Relaxed structures: YPd5Sn

One point defect at a time was put into YPd5Sn: Pd vacancy (12-fold site); Y-on-Sn antisite; Pd-on-Sn antisite. The perfect cell has 28 atoms. Its lattice was held, and the atoms relaxed.

YPd5Sn (P4/mmm), relaxed in r2SCAN+SOC:
{"group": "P4/mmm", "cell": {"a": 4.096, "c": 7.5}, "sites": [["Pd", "1c", 0.5, 0.5, 0], ["Pd", "4i", 0, 0.5, 0.2747], ["Sn", "1d", 0.5, 0.5, 0.5], ["Y", "1a", 0, 0, 0]]}

A neutral Pd vacancy (12-fold site) in YPd5Sn (P4/mmm), 28-atom cell, relaxed in r2SCAN:
{"group": "I4/mmm", "cell": {"a": 8.198, "c": 14.981}, "sites": [["Pd", "2a", 0, 0, 0], ["Pd", "4c", 0, 0.5, 0], ["Pd", "16n", 0, 0.2487, 0.3611], ["Pd", "16n", 0, 0.251, 0.1353], ["Sn", "4d", 0, 0.5, 0.25], ["Sn", "4e", 0, 0, 0.2478], ["Y", "8h", 0.2446, 0.2446, 0.5]]}

A neutral Pd vacancy (12-fold site) in YPd5Sn (P4/mmm), 28-atom cell, relaxed in PBEsol:
{"group": "I4/mmm", "cell": {"a": 8.122, "c": 14.9}, "sites": [["Pd", "2a", 0, 0, 0], ["Pd", "4c", 0, 0.5, 0], ["Pd", "16n", 0, 0.2488, 0.3615], ["Pd", "16n", 0, 0.2509, 0.1345], ["Sn", "4d", 0, 0.5, 0.25], ["Sn", "4e", 0, 0, 0.2476], ["Y", "8h", 0.244, 0.244, 0.5]]}

A neutral Pd vacancy (12-fold site) in YPd5Sn (P4/mmm), 28-atom cell, relaxed in r2SCAN+SOC:
{"group": "I4/mmm", "cell": {"a": 8.192, "c": 14.999}, "sites": [["Pd", "2a", 0, 0, 0], ["Pd", "4c", 0, 0.5, 0], ["Pd", "16n", 0, 0.2487, 0.361], ["Pd", "16n", 0, 0.251, 0.1353], ["Sn", "4d", 0, 0.5, 0.25], ["Sn", "4e", 0, 0, 0.2477], ["Y", "8h", 0.2445, 0.2445, 0.5]]}

A neutral Y-on-Sn antisite in YPd5Sn (P4/mmm), 28-atom cell, relaxed in r2SCAN:
{"group": "I4/mmm", "cell": {"a": 8.198, "c": 14.981}, "sites": [["Pd", "4d", 0, 0.5, 0.25], ["Pd", "4e", 0, 0, 0.2519], ["Pd", "16n", 0, 0.2491, 0.112], ["Pd", "16n", 0, 0.2548, 0.3831], ["Sn", "2a", 0, 0, 0], ["Sn", "4c", 0, 0.5, 0], ["Y", "2b", 0, 0, 0.5], ["Y", "8f", 0.25, 0.25, 0.25]]}

A neutral Y-on-Sn antisite in YPd5Sn (P4/mmm), 28-atom cell, relaxed in PBEsol:
{"group": "I4/mmm", "cell": {"a": 8.122, "c": 14.9}, "sites": [["Pd", "4d", 0, 0.5, 0.25], ["Pd", "4e", 0, 0, 0.2516], ["Pd", "16n", 0, 0.2492, 0.1128], ["Pd", "16n", 0, 0.2543, 0.3827], ["Sn", "2a", 0, 0, 0], ["Sn", "4c", 0, 0.5, 0], ["Y", "2b", 0, 0, 0.5], ["Y", "8f", 0.25, 0.25, 0.25]]}

A neutral Y-on-Sn antisite in YPd5Sn (P4/mmm), 28-atom cell, relaxed in r2SCAN+SOC:
{"group": "I4/mmm", "cell": {"a": 8.192, "c": 14.999}, "sites": [["Pd", "4d", 0, 0.5, 0.25], ["Pd", "4e", 0, 0, 0.2519], ["Pd", "16n", 0, 0.2491, 0.1121], ["Pd", "16n", 0, 0.2547, 0.383], ["Sn", "2a", 0, 0, 0], ["Sn", "4c", 0, 0.5, 0], ["Y", "2b", 0, 0, 0.5], ["Y", "8f", 0.25, 0.25, 0.25]]}

A neutral Pd-on-Sn antisite in YPd5Sn (P4/mmm), 28-atom cell, relaxed in r2SCAN:
{"group": "I4/mmm", "cell": {"a": 8.198, "c": 14.981}, "sites": [["Pd", "2b", 0, 0, 0.5], ["Pd", "4d", 0, 0.5, 0.25], ["Pd", "4e", 0, 0, 0.2507], ["Pd", "16n", 0, 0.2494, 0.387], ["Pd", "16n", 0, 0.2499, 0.1122], ["Sn", "2a", 0, 0, 0], ["Sn", "4c", 0, 0.5, 0], ["Y", "8f", 0.25, 0.25, 0.25]]}

A neutral Pd-on-Sn antisite in YPd5Sn (P4/mmm), 28-atom cell, relaxed in PBEsol:
{"group": "I4/mmm", "cell": {"a": 8.122, "c": 14.9}, "sites": [["Pd", "2b", 0, 0, 0.5], ["Pd", "4d", 0, 0.5, 0.25], ["Pd", "4e", 0, 0, 0.2506], ["Pd", "16n", 0, 0.249, 0.3869], ["Pd", "16n", 0, 0.25, 0.113], ["Sn", "2a", 0, 0, 0], ["Sn", "4c", 0, 0.5, 0], ["Y", "8f", 0.25, 0.25, 0.25]]}

A neutral Pd-on-Sn antisite in YPd5Sn (P4/mmm), 28-atom cell, relaxed in r2SCAN+SOC:
{"group": "I4/mmm", "cell": {"a": 8.192, "c": 14.999}, "sites": [["Pd", "2b", 0, 0, 0.5], ["Pd", "4d", 0, 0.5, 0.25], ["Pd", "4e", 0, 0, 0.2509], ["Pd", "16n", 0, 0.2495, 0.3871], ["Pd", "16n", 0, 0.2499, 0.1123], ["Sn", "2a", 0, 0, 0], ["Sn", "4c", 0, 0.5, 0], ["Y", "8f", 0.25, 0.25, 0.25]]}
